Relaxed structures: KMoTl2F6

In KMoTl2F6, every Tl atom was replaced by Al or In. Each began in the structure of KMoTl2F6, and the atoms and the lattice relaxed within its symmetry.

KMoTl2F6 (Fm-3m), spin-polarized, unstable to distortion according to a learned potential, relaxed in PBE (VASP):
{"group": "Fm-3m", "cell": {"a": 9.199}, "sites": [["F", "24e", 0, 0, 0.2245], ["K", "4b", 0, 0, 0.5], ["Mo", "4a", 0, 0, 0], ["Tl", "8c", 0.25, 0.25, 0.25]]}

KMoAl2F6 (Fm-3m), held on the lattice of KMoTl2F6, spin-polarized, relaxed in PBE (VASP):
{"group": "Fm-3m", "cell": {"a": 9.199}, "sites": [["Al", "8c", 0.25, 0.25, 0.25], ["F", "24e", 0, 0, 0.2242], ["K", "4b", 0, 0, 0.5], ["Mo", "4a", 0, 0, 0]]}
